Monoclinic GaCu2InO4 from first principles

GaCu2InO4 was built from ScCu2InO4 (C2/m; itself made from CuInO2 by substitution) by replacing Sc by Ga.

Method
PBEsol: plane-wave DFT (VASP), gave the structure
MACE-MPA-0: machine-learned potential, relaxed for itself

Computing times, on virtual CPUs of a shared server
Method | k-points | One run
PBEsol (VASP) | 8×8×5 | 4 min on 2 CPUs
MACE-MPA-0 | n/a | under 1 s on 1 CPU
One run is the wall time to compute the 8-atom cell from scratch, at fixed geometry with those k-points, plus any analysis of its bands, orbitals and charges, which differs between methods.

Structure
The crystal is monoclinic (C2/m). Its primitive cell in JSON:
{"lattice_angstrom": [[5.8067, -1.5654, 0.0596], [5.8067, 1.5654, 0.0596], [-0.8703, 0.0, 5.4067]], "species": ["O", "O", "O", "O", "Ga", "Cu", "Cu", "In"], "fractional": [[0.0912, 0.0912, 0.2208], [0.9088, 0.9088, 0.7792], [0.5891, 0.5891, 0.6763], [0.4109, 0.4109, 0.3237], [0.0, 0.0, 0.5], [0.7487, 0.7487, 0.7158], [0.2513, 0.2513, 0.2842], [0.5, 0.5, 0.0]]}

In has 6 O at 2.16 to 2.18 Å; Ga has 6 O at 1.99 to 2.04 Å.

Properties
Property | Method and value
Band gap (eV) | PBEsol gives 0.48
Formation energy (eV/atom) | PBEsol gives −1.273, MACE-MPA-0 gives −1.349
Volume per atom (Å³) | PBEsol gives 12.31, MACE-MPA-0 gives 12.91
Bulk modulus (GPa) | MACE-MPA-0 gives 126
Harmonic-mean electron mass (m_e) | PBEsol gives 0.456

In PBEsol the gap is indirect; the valence edge is mainly Cu d.

Stability
At 0 K, MACE-MPA-0 finds no imaginary vibration in a supercell of 64 atoms.